Computed properties of CdAsTe3 (C2/m)

This crystal was built from CdPTe3 (C2/m; itself made from ZnPS3 by substitution) by replacing P by As.

The geometry is from PBE+D3(BJ) (VASP, 450 eV cutoff) under symmetry constraints.

Computing times, on virtual CPUs of a shared server
Method | k-points | One run
PBE+D3(BJ) (VASP) | 5×5×4 | 4.4 min on 2 CPUs
One run is the wall time to compute the 10-atom cell from scratch, at fixed geometry with those k-points, plus any analysis of its bands, orbitals and charges, which differs between methods.

A machine-learned potential finds that this structure, once disturbed, distorts and gains at least 19 meV per atom. The density of states is a broadened average over interpolated bands, and can be 20% or more from the value at the Fermi level itself.

The crystal is monoclinic, C2/m (No. 12), with a = 7.029 Å, b = 12.226 Å, c = 7.552 Å, β = 107.6°. Its sites are As 4i (0.057, 0, 0.176); Cd 4g (0, 0.3321, 0); Te 8j (0.264, 0.1757, 0.274), 4i (0.264, 0, 0.729).

Property | PBE+D3(BJ)
Formation energy (eV/atom) | 0.013
Volume per atom (Å³) | 30.93
Density of states within 0.4 eV of E_F (states/eV per atom) | 0.28

It has no band gap in PBE+D3(BJ), and the states at the Fermi level are mainly Te p.